Trigonal Hg2MgZnS4 from first principles

Hg2MgZnS4 was modelled from HgZnS2 (P63mc; itself made from ZnS by substitution) by making a 1 + 1 superlattice of Zn and Mg (0001) planes (on the ordered crystal's own axes).

VASP relaxed the cell in PBEsol, with PBE PAW potentials (Mg, S, Zn, Hg), a 450 eV cutoff, Gaussian smearing of 0.02 eV. That geometry also served for the hybrid HSE06@PBE (GPAW). A copy was also relaxed with the machine-learned potential PET-OMat-S.

Computing times, on virtual CPUs of a shared server
Method | k-points | One run
PBEsol (VASP) | 8×8×2 | not given
TPSS (VASP) | 8×8×2 | not given
HSE06@PBE (GPAW) | 5×5×1 | 3.3 min on 2 CPUs
PET-OMat-S | n/a | under 1 s on 1 CPU
One run is the wall time to compute the 8-atom cell from scratch, at fixed geometry with those k-points, plus any analysis of its bands, orbitals and charges, which differs between methods.

Spin-orbit coupling is left out of the properties listed below, though the crystal holds Hg. The formation energy's elemental references include the S8 molecule.

The crystal is trigonal (P3m1). Its primitive cell in POSCAR format:
Hg2MgZnS4
1.0
4.0188 0 0
-2.0094 3.4803 0
0 0 13.2193
S Mg Zn Hg
4 1 1 2
Direct
0.3333 0.6667 0.0674
0.6667 0.3333 0.5758
0 0 0.3101
0 0 0.8006
0.3333 0.6667 0.2522
0.6667 0.3333 0.7515
0 0 0.5008
0 0 0.9916

At 0 K, PET-OMat-S finds no imaginary vibration in a supercell of 32 atoms.

Property | Method and value
Band gap (eV) | PBEsol gives 0.55, HSE06@PBE gives 1.59
Formation energy (eV/atom) | PBEsol gives −0.615, PET-OMat-S gives −0.595
Volume per atom (Å³) | PBEsol gives 23.11, PET-OMat-S gives 24.20
Bulk modulus (GPa) | PET-OMat-S gives 53
Harmonic-mean electron mass (m_e) | PBEsol gives 0.088
Harmonic-mean hole mass (m_e) | PBEsol gives 0.23

In PBEsol the gap is direct; the valence edge is mainly S p; the conduction edge is mainly S s and Hg s.